Relaxed structures: Hf2Pt2Se5Te3

One point defect at a time was put into Hf2Pt2Se5Te3: Te vacancy (site 3 of 3); Pt vacancy (next to 3 Se and 3 Te); F interstitial. The perfect cell has 24 atoms. Its lattice was held, and the atoms relaxed.

A neutral Te vacancy (site 3 of 3) in Hf2Pt2Se5Te3 (Pm), 24-atom cell, relaxed in r2SCAN+D3(BJ):
23
Lattice="6.2929 3.8074 -0.1167 -6.2929 3.8074 0.1167 -0.2301 -3.8074 12.5721" pbc="T T T"
Pt 3.058 1.899 0.051
Pt 3.058 5.716 0.051
Hf 0.425 3.807 0.19
Hf -5.933 3.807 0.433
Se 4.103 3.807 1.265
Se -1.885 3.807 1.417
Se 1.199 1.933 1.837
Se 1.199 5.682 1.837
Se 5.011 1.89 4.328
Se -1.282 1.917 4.445
Se 2.039 0 4.921
Se 2.024 3.807 4.932
Hf -0.495 0 6.005
Hf -0.5 3.807 6.059
Pt 3.1 1.902 6.209
Pt -3.193 1.905 6.325
Se -2.315 0 7.804
Te 0.92 1.889 7.768
Se -2.339 3.807 7.847
Te -5.373 1.918 7.885
Te -4.297 0 11.006
Te -1.352 -1.972 11.127
Te -1.352 1.972 11.127

A neutral Te vacancy (site 3 of 3) in Hf2Pt2Se5Te3 (Pm), 24-atom cell, relaxed in rVV10:
23
Lattice="6.3864 3.8704 -0.1401 -6.3864 3.8704 0.1401 -0.2802 -3.8704 12.5715" pbc="T T T"
Pt 3.09 1.937 0.018
Pt 3.09 5.804 0.018
Hf 0.47 3.87 0.179
Hf -5.993 3.87 0.443
Se 4.185 3.87 1.256
Se -1.865 3.87 1.44
Se 1.218 1.96 1.864
Se 1.218 5.781 1.864
Se 5.064 1.916 4.273
Se -1.323 1.954 4.413
Se 2.019 0 4.895
Se 1.996 3.87 4.908
Hf -0.557 0 5.999
Hf -0.565 3.87 6.074
Pt 3.12 1.933 6.209
Pt -3.267 1.937 6.349
Te 0.885 1.916 7.801
Se -2.36 0 7.859
Te -5.501 1.955 7.941
Se -2.39 3.87 7.924
Te -4.41 0 10.964
Te -1.396 -2 11.09
Te -1.396 2 11.09

A neutral Pt vacancy (next to 3 Se and 3 Te) in Hf2Pt2Se5Te3 (Pm), 24-atom cell, relaxed in r2SCAN+D3(BJ):
23
Lattice="6.2929 3.8074 -0.1167 -6.2929 3.8074 0.1167 -0.2301 -3.8074 12.5721" pbc="T T T"
Pt -2.958 1.904 0.18
Hf -0.106 0.045 0.279
Hf -0.106 3.762 0.279
Se 3.848 3.456 1.203
Se -2.445 4.159 1.319
Se 1.228 5.711 1.565
Se 0.629 1.904 1.876
Se 5.17 1.904 4.285
Se -1.298 1.904 4.46
Se 2.083 0.014 4.917
Se 2.083 3.793 4.917
Hf -0.441 0.002 6.025
Hf -0.441 3.806 6.025
Pt 3.209 1.904 6.166
Pt -3.16 1.904 6.337
Se -2.274 0.006 7.812
Te 1.037 1.904 7.764
Se -2.274 3.802 7.812
Te -5.325 1.904 7.924
Te -0.641 1.904 10.685
Te -1.234 -1.904 10.856
Te 2.211 -0.279 11.451
Te -4.082 0.279 11.568

A neutral Pt vacancy (next to 3 Se and 3 Te) in Hf2Pt2Se5Te3 (Pm), 24-atom cell, relaxed in rVV10:
23
Lattice="6.3864 3.8704 -0.1401 -6.3864 3.8704 0.1401 -0.2802 -3.8704 12.5715" pbc="T T T"
Pt -2.979 1.935 0.191
Hf -0.122 0.061 0.302
Hf -0.122 3.809 0.302
Se 3.934 3.522 1.254
Se -2.453 4.218 1.394
Se 1.238 5.806 1.582
Se 0.696 1.935 1.905
Se 5.244 1.935 4.218
Se -1.321 1.935 4.412
Se 2.073 0.012 4.873
Se 2.073 3.858 4.873
Hf -0.491 0.004 6.019
Hf -0.491 3.867 6.019
Pt 3.24 1.935 6.146
Pt -3.218 1.935 6.342
Te 1.016 1.935 7.788
Se -2.318 0.003 7.858
Se -2.318 3.867 7.858
Te -5.433 1.935 7.963
Te -0.764 1.935 10.678
Te -1.269 -1.935 10.82
Te 2.17 -0.261 11.387
Te -4.217 0.261 11.527

A neutral F interstitial in Hf2Pt2Se5Te3 (Pm), 24-atom cell, relaxed in r2SCAN+D3(BJ):
25
Lattice="6.2929 3.8074 -0.1167 -6.2929 3.8074 0.1167 -0.2301 -3.8074 12.5721" pbc="T T T"
Pt 2.96 1.851 0.024
Pt 2.916 5.684 0.015
Hf 0.163 3.783 0.34
Hf -6.098 3.805 0.42
Se 4.027 3.788 1.297
Se -2.274 3.745 1.487
Se 0.953 5.718 1.849
Se 1.042 1.88 1.877
Se 3.891 2.482 4.3
Se 2.306 4.193 4.33
Se -0.975 1.874 4.696
Se 2.096 -0.137 5.067
F -0.114 5.28 5.207
Hf -0.446 -0.379 6.02
Hf 0.503 3.482 6.185
Pt -3.014 1.79 6.333
Pt 2.939 1.704 6.477
Se -1.805 3.584 7.609
Se -2.284 -0.217 7.827
Te 0.892 1.518 8.124
Te -5.076 1.825 8.082
Te 1.897 -0.057 10.912
Te -4.417 -0.034 10.986
Te -1.422 -1.923 11.128
Te -1.404 1.873 11.111

A neutral F interstitial in Hf2Pt2Se5Te3 (Pm), 24-atom cell, relaxed in rVV10:
25
Lattice="6.3864 3.8704 -0.1401 -6.3864 3.8704 0.1401 -0.2802 -3.8704 12.5715" pbc="T T T"
Pt 3.02 1.882 0.028
Pt 2.977 5.784 0.022
Hf 0.207 3.847 0.346
Hf -6.134 3.878 0.439
Se 4.14 3.852 1.307
Se -2.263 3.815 1.536
Se 1.054 1.914 1.923
Se 0.963 5.824 1.886
Se 3.912 2.497 4.236
Se 2.289 4.251 4.286
Se -1.028 1.902 4.651
Se 2.065 -0.136 5.031
F -0.164 5.357 5.187
Hf -0.518 -0.388 5.999
Hf 0.463 3.528 6.172
Pt -3.104 1.815 6.345
Pt 2.934 1.737 6.474
Se -1.868 3.642 7.649
Se -2.337 -0.225 7.87
Te 0.841 1.555 8.147
Te -5.221 1.858 8.116
Te 1.905 -0.058 10.877
Te -4.507 -0.035 10.959
Te -1.455 -1.949 11.114
Te -1.438 1.91 11.098
